Mn3Co5RuBi3 (Imm2)

Mn3Co5RuBi3 was derived from MnRu2Sb (Fm-3m) by replacing Sb by Bi, then replacing 83.3% of the Ru by Co in an ordered pattern.

Method
The DFT code relaxed the cell in r2SCAN, with the DFT code's soft PAW datasets, plane waves to 500 eV, Gaussian smearing of 0.1 eV. A copy was also relaxed with the hybrid HSE06 and PBEsol.

Computing times, on virtual CPUs of a shared AMD EPYC server
Method | k-points | One run
r2SCAN | 7×7×7 | 3 min on 4 CPUs
PBEsol | 7×7×7 | 3.2 min on 2 CPUs
HSE06 | 7×7×7 | 6.7 min on 16 CPUs
PBEsol+DMFT (w2dynamics) | 8×8×8 | not given
One run is the wall time to compute the 12-atom cell from scratch, at fixed geometry with those k-points, plus any analysis of its bands, orbitals and charges, which differs between methods. DMFT's k-points and times are for primitive cells, which can have fewer atoms, and one run covers its bands and all the iterations of its loop.

The formation energy's elemental references include antiferromagnetic fcc Mn. HSE06 tends to make a metal's bands too wide and its moments too large, so a GGA is often nearer to measurement. The density of states is a broadened average over interpolated bands, and can be 20% or more from the value at the Fermi level itself. Bulk Mn3Co5RuBi3 was computed with parallel spins. At its relaxed geometry under PBEsol, one antiparallel start ends about 50 meV per magnetic atom higher, and no other order was tried.

Structure
{"space_group": "Imm2 (No. 44)", "abc_angstrom": [4.355, 13.093, 6.179], "angles": [90, 90, 90], "sites": [["Mn", "4d", 0, 0.1692, 0.9961], ["Mn", "2b", 0, 0.5, 0.0083], ["Co", "4d", 0, 0.3338, 0.7508], ["Co", "2a", 0, 0, 0.7487], ["Co", "4d", 0, 0.3333, 0.2489], ["Ru", "2a", 0, 0, 0.2522], ["Bi", "4d", 0, 0.1696, 0.5028], ["Bi", "2b", 0, 0.5, 0.4936]]}

Properties
Property | Method and value
Formation energy (eV/atom) | r2SCAN gives 0.177, HSE06 gives 0.037, PBEsol gives 0.285
Spin moment per atom (μB) | r2SCAN gives 1.43, HSE06 gives 1.72, PBEsol gives 1.42
Volume per atom (Å³) | r2SCAN gives 14.68, HSE06 gives 15.81, PBEsol gives 14.29
Density of states within 0.4 eV of E_F (states/eV per atom) | r2SCAN gives 0.39, HSE06 gives 0.44, PBEsol gives 0.58

It has no band gap in r2SCAN. It has none in HSE06 either. Dynamical mean-field theory (PBEsol+DMFT in w2dynamics; U = 7.3 eV and J = 0.88 eV on Co d; U = 6 eV and J = 0.76 eV on Mn d; U = 4.7 eV and J = 0.62 eV on Ru d) describes the paramagnet at 600 K. Such results depend on U and J. The paramagnet is a metal whose carriers scatter off the localised d electrons of Mn, so no mass enhancement is given. It has unscreened d moments of up to 3.7 μB.

Stability
At 0 K, r2SCAN finds no imaginary vibration at the zone centre. In r2SCAN it is unstable against its elements.